Relaxed structures: Sn4PtS8Se2

In Sn4PtS8Se2, one Se atom in 6 (next to 3 Pt) was replaced by As or Bi. All runs used one cell of 45 atoms, in which the atoms and the lattice relaxed.

Sn4PtS8Se2 (P3m1), relaxed in rVV10:
{"group": "P3m1", "cell": {"a": 3.757, "c": 28.536}, "sites": [["Pt", "1a", 0, 0, 0.4062], ["S", "1b", "1/3", "2/3", 0.0507], ["S", "1b", "1/3", "2/3", 0.2642], ["S", "1b", "1/3", "2/3", 0.4482], ["S", "1b", "1/3", "2/3", 0.6439], ["S", "1b", "1/3", "2/3", 0.8472], ["S", "1c", "2/3", "1/3", 0.5398], ["S", "1c", "2/3", "1/3", 0.7432], ["S", "1c", "2/3", "1/3", 0.9465], ["Se", "1c", "2/3", "1/3", 0.1536], ["Se", "1c", "2/3", "1/3", 0.3598], ["Sn", "1a", 0, 0, 0.2115], ["Sn", "1a", 0, 0, 0.5918], ["Sn", "1a", 0, 0, 0.7951], ["Sn", "1a", 0, 0, 0.9984]]}

As substituting for Se (next to 3 Pt) in Sn4PtS8Se2 (P3m1), 1 in 6, relaxed in r2SCAN+D3(BJ):
{"group": "P31m", "cell": {"a": 6.385, "c": 28.651}, "sites": [["As", "1a", 0, 0, 0.6416], ["Pt", "3c", 0, 0.6668, 0.5997], ["S", "1a", 0, 0, 0.049], ["S", "1a", 0, 0, 0.2559], ["S", "1a", 0, 0, 0.4619], ["S", "2b", "1/3", "2/3", 0.049], ["S", "2b", "1/3", "2/3", 0.2558], ["S", "2b", "1/3", "2/3", 0.4622], ["S", "3c", 0, 0.322, 0.558], ["S", "3c", 0, 0.3309, 0.7317], ["S", "3c", 0, 0.3333, 0.1544], ["S", "3c", 0, 0.3334, 0.9476], ["S", "3c", 0, 0.3338, 0.3607], ["Se", "1a", 0, 0, 0.8395], ["Se", "2b", "1/3", "2/3", 0.6438], ["Se", "2b", "1/3", "2/3", 0.8393], ["Sn", "3c", 0, 0.6666, 0.4115], ["Sn", "3c", 0, 0.6666, 0.9985], ["Sn", "3c", 0, 0.6667, 0.2053], ["Sn", "3c", 0, 0.667, 0.7832]]}

As substituting for Se (next to 3 Pt) in Sn4PtS8Se2 (P3m1), 1 in 6, relaxed in rVV10:
{"group": "P31m", "cell": {"a": 6.54, "c": 28.055}, "sites": [["As", "1a", 0, 0, 0.6418], ["Pt", "3c", 0, 0.6678, 0.5972], ["S", "1a", 0, 0, 0.0522], ["S", "1a", 0, 0, 0.2583], ["S", "1a", 0, 0, 0.464], ["S", "2b", "1/3", "2/3", 0.0522], ["S", "2b", "1/3", "2/3", 0.2583], ["S", "2b", "1/3", "2/3", 0.4642], ["S", "3c", 0, 0.3226, 0.5547], ["S", "3c", 0, 0.3301, 0.7298], ["S", "3c", 0, 0.3333, 0.1529], ["S", "3c", 0, 0.3334, 0.9466], ["S", "3c", 0, 0.3337, 0.3585], ["Se", "1a", 0, 0, 0.8427], ["Se", "2b", "1/3", "2/3", 0.6431], ["Se", "2b", "1/3", "2/3", 0.8424], ["Sn", "3c", 0, 0.6664, 0.4113], ["Sn", "3c", 0, 0.6666, 0.9996], ["Sn", "3c", 0, 0.6667, 0.2057], ["Sn", "3c", 0, 0.6671, 0.7839]]}

Bi substituting for Se (next to 3 Pt) in Sn4PtS8Se2 (P3m1), 1 in 6, relaxed in r2SCAN+D3(BJ):
{"group": "P31m", "cell": {"a": 6.391, "c": 28.958}, "sites": [["Bi", "1a", 0, 0, 0.644], ["Pt", "3c", 0, 0.6647, 0.5862], ["S", "1a", 0, 0, 0.0522], ["S", "1a", 0, 0, 0.2566], ["S", "1a", 0, 0, 0.461], ["S", "2b", "1/3", "2/3", 0.0522], ["S", "2b", "1/3", "2/3", 0.2566], ["S", "2b", "1/3", "2/3", 0.4607], ["S", "3c", 0, 0.3165, 0.547], ["S", "3c", 0, 0.3331, 0.3605], ["S", "3c", 0, 0.3333, 0.9518], ["S", "3c", 0, 0.3333, 0.1564], ["S", "3c", 0, 0.3341, 0.7384], ["Se", "1a", 0, 0, 0.8449], ["Se", "2b", "1/3", "2/3", 0.6322], ["Se", "2b", "1/3", "2/3", 0.845], ["Sn", "3c", 0, 0.6662, 0.4108], ["Sn", "3c", 0, 0.6667, 0.2066], ["Sn", "3c", 0, 0.6667, 0.0021], ["Sn", "3c", 0, 0.6669, 0.7895]]}

Bi substituting for Se (next to 3 Pt) in Sn4PtS8Se2 (P3m1), 1 in 6, relaxed in rVV10:
{"group": "P31m", "cell": {"a": 6.552, "c": 28.27}, "sites": [["Bi", "1a", 0, 0, 0.6482], ["Pt", "3c", 0, 0.665, 0.5878], ["S", "1a", 0, 0, 0.0546], ["S", "1a", 0, 0, 0.2585], ["S", "1a", 0, 0, 0.4626], ["S", "2b", "1/3", "2/3", 0.0546], ["S", "2b", "1/3", "2/3", 0.2586], ["S", "2b", "1/3", "2/3", 0.462], ["S", "3c", 0, 0.3156, 0.5471], ["S", "3c", 0, 0.3328, 0.3575], ["S", "3c", 0, 0.3332, 0.9499], ["S", "3c", 0, 0.3334, 0.1541], ["S", "3c", 0, 0.3339, 0.7347], ["Se", "1a", 0, 0, 0.8466], ["Se", "2b", "1/3", "2/3", 0.635], ["Se", "2b", "1/3", "2/3", 0.8468], ["Sn", "3c", 0, 0.6657, 0.4098], ["Sn", "3c", 0, 0.6667, 0.2064], ["Sn", "3c", 0, 0.6667, 0.0025], ["Sn", "3c", 0, 0.6671, 0.7887]]}
